Computed properties of Pb6HgZnS8 (P2/m)

Pb6HgZnS8 was modelled from Pb6CdZnSe8 (P2/m; itself made from Pb3CdSe4 by substitution) by replacing Cd by Hg, then replacing Se by S.

VASP relaxed the cell in PBE, with PBE PAW potentials (S, Zn, Hg, Pb_d), a 450 eV cutoff, Gaussian smearing of 0.02 eV. That geometry also served for the hybrid HSE06@PBE (GPAW).

Computing times, on virtual CPUs of a shared server
Method | k-points | One run
PBE (VASP) | 3×5×2 | not given
r2SCAN (VASP) | 3×5×2 | not given
HSE06@PBE (GPAW) | 2×3×1 | 2.6 min on 4 CPUs
One run is the wall time to compute the 16-atom cell from scratch, at fixed geometry with those k-points, plus any analysis of its bands, orbitals and charges, which differs between methods.

A machine-learned potential finds that this structure, once disturbed, distorts and gains at least 22 meV per atom. The HSE06@PBE k-mesh misses a band edge, which was reached by a step of 0.31 eV along the PBE bands. Spin-orbit coupling is left out of the properties listed below, though the crystal holds Hg and Pb. The formation energy's elemental references include the S8 molecule.

data_Pb6HgZnS8
_symmetry_space_group_name_H-M 'P2/m'
_symmetry_Int_Tables_number 10
_cell_length_a 7.366
_cell_length_b 4.296
_cell_length_c 13.905
_cell_angle_alpha 90
_cell_angle_beta 102.92
_cell_angle_gamma 90
loop_
_atom_site_label
_atom_site_fract_x
_atom_site_fract_y
_atom_site_fract_z
Zn1 0.5 0.5 0
S1 0.2783 0 0.3731
S2 0.8222 0 0.1239
S3 0.2198 0.5 0.6267
S4 0.3424 0.5 0.1175
Hg1 0 0 0
Pb1 0.5288 0 0.2433
Pb2 0 0 0.5
Pb3 0.0279 0.5 0.2455
Pb4 0.5 0.5 0.5

Band gap (eV): PBE gives 1.04, HSE06@PBE gives 1.55
Formation energy (eV/atom): PBE gives −0.462
Volume per atom (Å³): PBE gives 26.81

In PBE the gap is direct; the valence edge is mainly S p and Pb s; the conduction edge is mainly Pb p and S s. Local-orbital optB88-vdW in the program CP2K disagrees on the formation energy, giving −0.667 eV/atom.

At 0 K, the machine-learned potential SevenNet-l3i5 finds no imaginary vibration in a supercell of 32 atoms.